Relaxed structures: Zn3InGaO6

A uniaxial stress strained Zn3InGaO6 along [0001]. Positive strain is tensile. Indices refer to the conventional cell of the ordered crystal (R3m). The atoms and the rest of the lattice relaxed, so that the only stress is the imposed one.

Zn3InGaO6 (R3m), +1% uniaxial strain along [0001], relaxed in PBE (VASP):
{"group": "R3m", "cell": {"a": 3.329, "c": 42.473}, "sites": [["Ga", "3a", 0, 0, 0.1368], ["In", "3a", 0, 0, 0.0013], ["O", "3a", 0, 0, 0.0895], ["O", "3a", 0, 0, 0.1843], ["O", "3a", 0, 0, 0.3086], ["O", "3a", 0, 0, 0.6942], ["O", "3a", 0, 0, 0.8036], ["O", "3a", 0, 0, 0.9132], ["Zn", "3a", 0, 0, 0.2615], ["Zn", "3a", 0, 0, 0.7411], ["Zn", "3a", 0, 0, 0.8658]]}

Zn3InGaO6 (R3m), +2% uniaxial strain along [0001], relaxed in PBE (VASP):
{"group": "R3m", "cell": {"a": 3.32, "c": 42.894}, "sites": [["Ga", "3a", 0, 0, 0.8632], ["In", "3a", 0, 0, 0.9986], ["O", "3a", 0, 0, 0.0869], ["O", "3a", 0, 0, 0.1964], ["O", "3a", 0, 0, 0.3058], ["O", "3a", 0, 0, 0.6914], ["O", "3a", 0, 0, 0.8159], ["O", "3a", 0, 0, 0.9104], ["Zn", "3a", 0, 0, 0.134], ["Zn", "3a", 0, 0, 0.259], ["Zn", "3a", 0, 0, 0.7383]]}
